Relaxed structures: InAlBSb3

Films of InAlBSb3 with (010) faces were cut to different thicknesses. Each has the bulk's composition, and bare surfaces. Indices refer to the conventional cell of the ordered crystal (Cm). The in-plane lattice was held at the bulk's, and all atoms relaxed.

The (010) surface of InAlBSb3 (Cm), 4.2 Å film, relaxed in r2SCAN (VASP):
12
Lattice="12.6928 0.0019 0 -0.0109 6.0954 0 0 0 15.0754" pbc="T T F"
Sb 8.122 1.868 6.159
Sb 4.433 2.043 6.226
Sb 0.123 1.383 6.424
B 6.336 2.825 7.142
In 10.533 2.782 7.297
Al 2.16 2.817 7.374
Al 8.501 5.866 7.701
In 4.181 5.829 7.778
B 12.677 5.873 7.934
Sb 6.464 4.432 8.652
Sb 10.774 5.092 8.849
Sb 1.77 4.915 8.917

The (010) surface of InAlBSb3 (Cm), 4.2 Å film, relaxed in PBEsol (VASP):
12
Lattice="12.6293 0.0001 0 -0.0117 6.0724 0 0 0 15.0754" pbc="T T F"
Sb 8.074 1.877 6.144
Sb 4.418 2.04 6.228
Sb 0.121 1.379 6.424
B 6.306 2.812 7.149
In 10.473 2.759 7.315
Al 2.155 2.797 7.406
Al 8.464 5.833 7.669
In 4.152 5.795 7.76
B 12.615 5.848 7.927
Sb 6.43 4.415 8.651
Sb 10.726 5.076 8.847
Sb 1.754 4.914 8.931

The (010) surface of InAlBSb3 (Cm), 6.2 Å film, relaxed in r2SCAN (VASP):
18
Lattice="12.6928 0.0019 0 -0.0109 6.0954 0 0 0 17.1507" pbc="T T F"
Sb 4.488 1.823 6.122
Sb 8.058 1.604 6.22
Sb 0.128 1.144 6.421
In 10.554 2.808 6.814
Al 2.154 2.825 6.908
B 6.313 2.806 6.986
B 0.007 0.201 8.575
In 4.307 0.29 8.575
Al 8.397 0.271 8.575
Sb 6.42 4.429 8.575
Sb 1.861 4.899 8.575
Sb 10.743 5.048 8.575
Al 2.154 2.825 10.242
B 6.313 2.806 10.165
In 10.554 2.808 10.337
Sb 0.128 1.144 10.73
Sb 8.058 1.604 10.931
Sb 4.488 1.823 11.029

The (010) surface of InAlBSb3 (Cm), 6.2 Å film, relaxed in PBEsol (VASP):
18
Lattice="12.6293 0.0001 0 -0.0117 6.0724 0 0 0 17.1507" pbc="T T F"
Sb 4.485 1.823 6.118
Sb 7.998 1.606 6.216
Sb 0.125 1.101 6.435
In 10.499 2.767 6.843
Al 2.148 2.784 6.954
B 6.282 2.81 7.014
B 12.627 0.201 8.575
In 4.288 0.341 8.575
Al 8.357 0.31 8.575
Sb 6.383 4.438 8.575
Sb 1.855 4.9 8.575
Sb 10.686 5.02 8.575
B 6.282 2.81 10.136
Al 2.148 2.784 10.197
In 10.499 2.767 10.308
Sb 0.125 1.101 10.716
Sb 7.998 1.606 10.935
Sb 4.485 1.823 11.032

The (010) surface of InAlBSb3 (Cm), 8.3 Å film, relaxed in r2SCAN (VASP):
24
Lattice="12.6928 0.0019 0 -0.0109 6.0954 0 0 0 19.2261" pbc="T T F"
Sb 4.499 1.852 6.114
Sb 8.042 1.637 6.175
Sb 0.137 1.098 6.455
In 10.56 2.719 6.909
Al 2.15 2.751 6.998
B 6.318 2.778 7.07
In 4.28 0.166 8.428
Al 8.401 0.167 8.418
Sb 10.75 4.985 8.548
B 0.016 0.101 8.557
Sb 1.839 4.804 8.626
Sb 6.423 4.382 8.663
Sb 0.082 1.333 10.564
Sb 8.19 1.757 10.6
Sb 4.409 1.936 10.678
B 6.357 3.149 10.669
Al 2.049 3.213 10.808
In 10.621 3.214 10.798
Al 8.491 5.799 12.228
B 12.659 5.826 12.156
In 4.208 5.766 12.317
Sb 6.478 4.146 12.771
Sb 1.69 4.683 13.051
Sb 10.84 4.901 13.112

The (010) surface of InAlBSb3 (Cm), 8.3 Å film, relaxed in PBEsol (VASP):
24
Lattice="12.6293 0.0001 0 -0.0117 6.0724 0 0 0 19.2261" pbc="T T F"
Sb 4.497 1.837 6.13
Sb 7.988 1.639 6.185
Sb 0.131 1.073 6.466
Al 2.148 2.708 7.05
In 10.503 2.685 6.964
B 6.288 2.768 7.103
In 4.263 0.175 8.448
Al 8.352 0.185 8.43
Sb 10.695 4.98 8.55
B 0.013 0.107 8.557
Sb 1.824 4.804 8.622
Sb 6.391 4.364 8.684
Sb 0.082 1.328 10.542
Sb 8.145 1.768 10.604
Sb 4.386 1.944 10.676
B 6.322 3.144 10.669
Al 2.031 3.221 10.796
In 10.572 3.211 10.778
B 12.596 5.804 12.123
Al 8.457 5.745 12.176
In 4.183 5.721 12.262
Sb 6.44 4.109 12.76
Sb 1.667 4.675 13.041
Sb 10.806 4.873 13.096
